Relaxed structures: TiSSe

In a sheet of TiSSe, a fraction x of the Ti atoms was replaced by Zr. Every composition used one cell of 12 atoms with 4 of these sites, and the atoms and the in-plane lattice relaxed.

A sheet of ZrTi3S4Se4, relaxed in PBEsol (Quantum ESPRESSO):
12
Lattice="0 6.9572 0 -6.0251 -3.4786 0 0 0 16.0036" pbc="T T F"
Se -4.959 -1.739 6.5
Se -2.039 -0.054 6.5
Se -5.021 1.739 6.535
Se -2.039 3.532 6.5
Ti -4.018 0.001 8.129
Ti -4.018 3.477 8.129
Ti -1.003 5.218 8.129
Zr -1.004 1.739 8.176
S -3.013 -1.739 9.437
S -5.976 0.085 9.515
S -3.11 1.739 9.515
S -5.976 3.394 9.515

A sheet of ZrTiS2Se2, relaxed in PBEsol (Quantum ESPRESSO):
12
Lattice="-0.0082 7.0995 0 -6.1361 -3.5427 0 0 0 16.0381" pbc="T T F"
Se -5.083 -1.824 6.509
Se -2.015 -0.053 6.509
Se -5.143 1.823 6.531
Se -2.075 3.594 6.531
Ti -4.101 3.56 8.123
Ti -1.033 5.332 8.123
Zr -4.096 0.009 8.19
Zr -1.028 1.78 8.19
S -6.093 3.468 9.477
S -3.025 5.239 9.477
S -3.125 1.87 9.567
S -0.057 3.641 9.567

A sheet of Zr3TiS4Se4, relaxed in PBEsol (Quantum ESPRESSO):
12
Lattice="0 7.2533 0 -6.2815 -3.6266 0 0 0 16.0727" pbc="T T F"
Se -5.204 -1.865 6.549
Se -2.094 0 6.525
Se -5.204 1.865 6.549
Se -2.154 3.627 6.549
Ti -4.188 3.627 8.115
Zr -4.184 0 8.187
Zr -1.049 1.81 8.187
Zr -1.049 5.443 8.187
S -3.191 1.9 9.521
S -6.181 3.627 9.521
S -3.191 5.353 9.521
S 0 3.627 9.598
